Relaxed structures: WMoSe2Te2

In WMoSe2Te2, one Te atom in 8 (next to 3 W) was replaced by As, I or Bi. All runs used one cell of 24 atoms, in which the atoms and the lattice relaxed.

As substituting for Te (next to 3 W) in WMoSe2Te2 (P3m1), 1 in 8, relaxed in rev-vdW-DF2 (VASP):
{"group": "P3m1", "cell": {"a": 6.821, "c": 13.39}, "sites": [["As", "1c", "2/3", "1/3", 0.8656], ["Mo", "1c", "2/3", "1/3", 0.2659], ["Mo", "3d", 0.1669, 0.3338, 0.2656], ["Se", "1a", 0, 0, 0.3863], ["Se", "1c", "2/3", "1/3", 0.6098], ["Se", "3d", 0.0003, 0.5001, 0.3864], ["Se", "3d", 0.1671, 0.3341, 0.6161], ["Te", "1a", 0, 0, 0.1256], ["Te", "3d", 0.1672, 0.3344, 0.8751], ["Te", "3d", 0.5005, 0.0009, 0.1249], ["W", "1a", 0, 0, 0.7353], ["W", "3d", 0.5057, 0.0115, 0.7356]]}

I substituting for Te (next to 3 W) in WMoSe2Te2 (P3m1), 1 in 8, relaxed in rev-vdW-DF2 (VASP):
{"group": "P3m1", "cell": {"a": 6.825, "c": 13.565}, "sites": [["I", "1c", "2/3", "1/3", 0.8782], ["Mo", "1c", "2/3", "1/3", 0.2651], ["Mo", "3d", 0.1666, 0.3333, 0.2649], ["Se", "1a", 0, 0, 0.3848], ["Se", "1c", "2/3", "1/3", 0.6143], ["Se", "3d", 0.0002, 0.5001, 0.3848], ["Se", "3d", 0.1678, 0.3356, 0.6135], ["Te", "1a", 0, 0, 0.1264], ["Te", "3d", 0.1663, 0.3326, 0.8746], ["Te", "3d", 0.5001, 0.0001, 0.1265], ["W", "1a", 0, 0, 0.7346], ["W", "3d", 0.0013, 0.5007, 0.7344]]}

Bi substituting for Te (next to 3 W) in WMoSe2Te2 (P3m1), 1 in 8, spin-polarized, relaxed in rev-vdW-DF2 (VASP):
{"group": "P3m1", "cell": {"a": 6.83, "c": 13.602}, "sites": [["Bi", "1c", "2/3", "1/3", 0.8893], ["Mo", "1c", "2/3", "1/3", 0.2665], ["Mo", "3d", 0.1664, 0.3329, 0.2671], ["Se", "1a", 0, 0, 0.3864], ["Se", "1c", "2/3", "1/3", 0.6095], ["Se", "3d", 0.1675, 0.335, 0.613], ["Se", "3d", 0.5001, 0.0003, 0.386], ["Te", "1a", 0, 0, 0.1287], ["Te", "3d", 0.0011, 0.5006, 0.1292], ["Te", "3d", 0.1667, 0.3334, 0.8693], ["W", "1a", 0, 0, 0.7317], ["W", "3d", 0.5042, 0.0084, 0.7313]]}
